Relaxed structures: Sr2Zn3Al4Si

One point defect at a time was put into Sr2Zn3Al4Si: Si-on-Zn antisite (4-fold site); Al interstitial; Si interstitial. The perfect cell has 30 atoms. Its lattice was held, and the atoms relaxed.

Sr2Zn3Al4Si (P-4m2), relaxed in PBEsol:
{"group": "P-4m2", "cell": {"a": 4.279, "c": 10.906}, "sites": [["Al", "1c", 0.5, 0.5, 0.5], ["Al", "1d", 0, 0, 0.5], ["Al", "2g", 0, 0.5, 0.1312], ["Si", "1b", 0.5, 0.5, 0], ["Sr", "2g", 0, 0.5, 0.7553], ["Zn", "1a", 0, 0, 0], ["Zn", "2g", 0, 0.5, 0.3631]]}

A neutral Si-on-Zn antisite (4-fold site) in Sr2Zn3Al4Si (P-4m2), 30-atom cell, relaxed in r2SCAN:
{"group": "C222", "cell": {"a": 6.092, "b": 18.277, "c": 11.012}, "sites": [["Al", "2c", 0, 0.5, 0.5], ["Al", "2d", 0, 0, 0.5], ["Al", "4h", 0, 0.1653, 0.5], ["Al", "4h", 0, 0.3354, 0.5], ["Al", "4k", 0.25, 0.25, 0.1361], ["Al", "8l", 0.2493, 0.086, 0.8757], ["Si", "2a", 0, 0, 0], ["Si", "2b", 0, 0.5, 0], ["Si", "4g", 0, 0.1727, 0], ["Sr", "4k", 0.25, 0.25, 0.7522], ["Sr", "8l", 0.2488, 0.4179, 0.2417], ["Zn", "4g", 0, 0.3277, 0], ["Zn", "4k", 0.25, 0.25, 0.3667], ["Zn", "8l", 0.2491, 0.0827, 0.6396]]}

A neutral Si-on-Zn antisite (4-fold site) in Sr2Zn3Al4Si (P-4m2), 30-atom cell, relaxed in PBEsol:
{"group": "C222", "cell": {"a": 6.052, "b": 18.156, "c": 10.906}, "sites": [["Al", "2c", 0, 0.5, 0.5], ["Al", "2d", 0, 0, 0.5], ["Al", "4h", 0, 0.1651, 0.5], ["Al", "4h", 0, 0.3355, 0.5], ["Al", "4k", 0.25, 0.25, 0.1375], ["Al", "8l", 0.2495, 0.4137, 0.8743], ["Si", "2a", 0, 0, 0], ["Si", "2b", 0, 0.5, 0], ["Si", "4g", 0, 0.1725, 0], ["Sr", "4k", 0.25, 0.25, 0.7527], ["Sr", "8l", 0.2495, 0.418, 0.2409], ["Zn", "4g", 0, 0.3276, 0], ["Zn", "4k", 0.25, 0.25, 0.3671], ["Zn", "8l", 0.2493, 0.0826, 0.6398]]}

A neutral Al interstitial in Sr2Zn3Al4Si (P-4m2), 30-atom cell, relaxed in r2SCAN:
31
Lattice="4.3079 4.3079 0 -8.6159 4.3079 0 0 0 11.0121" pbc="T T T"
Zn 0 0 0.073
Al -2.154 4.308 1.191
Al 2.108 4.057 1.496
Al -6.416 4.559 1.496
Sr -0.481 2.131 2.495
Sr -3.827 6.485 2.495
Sr -4.308 2.154 2.622
Al 2.154 2.154 3.398
Zn -2.154 4.308 3.908
Zn -6.394 4.2 4.139
Zn 2.086 4.416 4.139
Al 0 0 5.527
Al -2.166 2.24 5.52
Al -0.085 4.25 5.522
Al -4.223 4.366 5.522
Al -2.142 6.376 5.52
Al 2.154 2.154 5.865
Zn -4.308 2.154 6.994
Zn -0.088 2.129 7.071
Zn -4.22 6.487 7.071
Sr -6.432 4.309 8.298
Sr 2.124 4.307 8.298
Sr -2.154 4.308 8.355
Al -0.065 2.104 9.576
Al -4.308 2.154 9.555
Al -4.243 6.512 9.576
Si 2.154 2.154 10.867
Si -2.223 1.997 10.979
Zn -4.412 4.327 10.965
Zn 0.104 4.289 10.965
Si -2.085 6.619 10.979

A neutral Al interstitial in Sr2Zn3Al4Si (P-4m2), 30-atom cell, relaxed in PBEsol:
31
Lattice="4.2793 4.2793 0 -8.5587 4.2793 0 0 0 10.9057" pbc="T T T"
Zn 0 0 0.068
Al -2.14 4.279 1.176
Al 2.096 4.046 1.498
Al -6.375 4.513 1.498
Sr -0.452 2.123 2.446
Sr -3.828 6.436 2.446
Sr -4.279 2.14 2.593
Al 2.14 2.14 3.409
Zn -2.14 4.279 3.84
Zn -6.356 4.139 4.084
Zn 2.077 4.42 4.084
Al 0 0 5.464
Al -2.152 2.24 5.462
Al -0.075 4.216 5.46
Al -4.204 4.343 5.46
Al -2.128 6.318 5.462
Al 2.14 2.14 5.864
Zn -4.279 2.14 6.916
Zn -0.103 2.116 7.012
Zn -4.176 6.443 7.012
Sr -6.393 4.278 8.229
Sr 2.114 4.281 8.229
Sr -2.14 4.279 8.275
Al -4.279 2.14 9.434
Al -0.07 2.099 9.487
Al -4.21 6.459 9.487
Si 2.14 2.14 10.767
Si -2.222 1.969 10.88
Zn -4.385 4.284 10.855
Zn 0.106 4.274 10.855
Si -2.058 6.59 10.88

A neutral Si interstitial in Sr2Zn3Al4Si (P-4m2), 30-atom cell, relaxed in r2SCAN:
31
Lattice="4.3079 4.3079 0 -8.6159 4.3079 0 0 0 11.0121" pbc="T T T"
Zn 0 0 0.099
Al -2.154 4.308 1.17
Al 2.118 3.97 1.519
Al -6.426 4.646 1.519
Sr -0.53 2.117 2.577
Sr -4.308 2.154 2.589
Sr -3.778 6.499 2.577
Si 2.154 2.154 3.297
Zn -2.154 4.308 3.924
Zn -6.355 4.255 4.165
Zn 2.047 4.361 4.165
Al -2.187 2.224 5.545
Al -2.121 6.392 5.545
Al 0 0 5.559
Al -4.18 4.322 5.56
Al -0.128 4.294 5.56
Al 2.154 2.154 5.733
Zn -0.072 2.134 7.031
Zn -4.308 2.154 7.043
Zn -4.235 6.482 7.031
Sr -6.416 4.319 8.26
Sr 2.108 4.297 8.26
Sr -2.154 4.308 8.386
Al -0.057 2.079 9.541
Al -4.251 6.536 9.541
Al -4.308 2.154 9.597
Si 2.154 2.154 10.797
Si -2.188 1.988 10.968
Zn 0.13 4.248 10.974
Zn -4.437 4.368 10.974
Si -2.119 6.628 10.968

A neutral Si interstitial in Sr2Zn3Al4Si (P-4m2), 30-atom cell, relaxed in PBEsol:
31
Lattice="4.2793 4.2793 0 -8.5587 4.2793 0 0 0 10.9057" pbc="T T T"
Zn 0 0 0.099
Al -2.14 4.279 1.156
Al 2.102 3.962 1.517
Al -6.381 4.597 1.517
Sr -0.514 2.105 2.543
Sr -3.765 6.454 2.543
Sr -4.279 2.14 2.561
Si 2.14 2.14 3.286
Zn -2.14 4.279 3.86
Zn -6.308 4.207 4.117
Zn 2.029 4.352 4.117
Al 0 0 5.489
Al -2.175 2.216 5.488
Al -4.155 4.301 5.504
Al -0.125 4.258 5.504
Al -2.105 6.343 5.488
Al 2.14 2.14 5.713
Zn -4.279 2.14 6.973
Zn -0.081 2.117 6.968
Zn -4.198 6.442 6.968
Sr -6.373 4.293 8.185
Sr 2.093 4.266 8.185
Sr -2.14 4.279 8.308
Al -0.065 2.063 9.444
Al -4.214 6.495 9.444
Al -4.279 2.14 9.49
Si 2.14 2.14 10.696
Si -2.183 1.947 10.876
Zn 0.128 4.22 10.86
Zn -4.407 4.339 10.86
Si -2.096 6.611 10.876
